Relaxed structures: Ga7P3As3Sb

In Ga7P3As3Sb, every As atom was replaced by N or Bi. Each began in the structure of Ga7P3As3Sb, and the atoms and the lattice relaxed within its symmetry.

Ga7P3N3Sb (R3m), relaxed in PBEsol:
{"group": "R3m", "cell": {"a": 3.599, "c": 64.155}, "sites": [["Ga", "3a", 0, 0, 0.0055], ["Ga", "3a", 0, 0, 0.1482], ["Ga", "3a", 0, 0, 0.2881], ["Ga", "3a", 0, 0, 0.4147], ["Ga", "3a", 0, 0, 0.5707], ["Ga", "3a", 0, 0, 0.7106], ["Ga", "3a", 0, 0, 0.8655], ["N", "3a", 0, 0, 0.036], ["N", "3a", 0, 0, 0.7414], ["N", "3a", 0, 0, 0.8956], ["P", "3a", 0, 0, 0.1839], ["P", "3a", 0, 0, 0.3244], ["P", "3a", 0, 0, 0.6073], ["Sb", "3a", 0, 0, 0.4581]]}

Ga7P3Bi3Sb (R3m), relaxed in PBEsol:
{"group": "R3m", "cell": {"a": 4.172, "c": 72.47}, "sites": [["Bi", "3a", 0, 0, 0.0305], ["Bi", "3a", 0, 0, 0.7497], ["Bi", "3a", 0, 0, 0.8941], ["Ga", "3a", 0, 0, 0.1481], ["Ga", "3a", 0, 0, 0.2843], ["Ga", "3a", 0, 0, 0.4318], ["Ga", "3a", 0, 0, 0.5761], ["Ga", "3a", 0, 0, 0.7124], ["Ga", "3a", 0, 0, 0.8564], ["Ga", "3a", 0, 0, 0.9925], ["P", "3a", 0, 0, 0.1806], ["P", "3a", 0, 0, 0.3171], ["P", "3a", 0, 0, 0.6084], ["Sb", "3a", 0, 0, 0.468]]}
